Relaxed structures: FeSeO

Films of FeSeO with (010) faces were cut to different thicknesses. Each has the bulk's composition, and bare surfaces. Indices refer to the conventional cell of the ordered crystal (P21/c). The in-plane lattice was held at the bulk's, and all atoms relaxed.

The (010) surface of FeSeO (P21/c), 5.2 Å film, spin-polarized, relaxed in PBEsol (VASP):
12
Lattice="5.3014 0.0003 0 -1.3701 5.1079 0 0 0 16.7717" pbc="T T F"
Se 3.877 3.133 6.008
O 1.713 0.721 6.541
Fe 3.453 1.071 7.12
Fe 0.357 4.119 7.281
Se 0.289 1.804 7.576
O 2.105 4.477 7.939
O -0.546 4.476 8.833
Se 2.94 1.805 9.195
Fe 3.007 4.119 9.491
Fe 0.802 1.07 9.652
O 4.364 0.721 10.231
Se 1.227 3.133 10.764
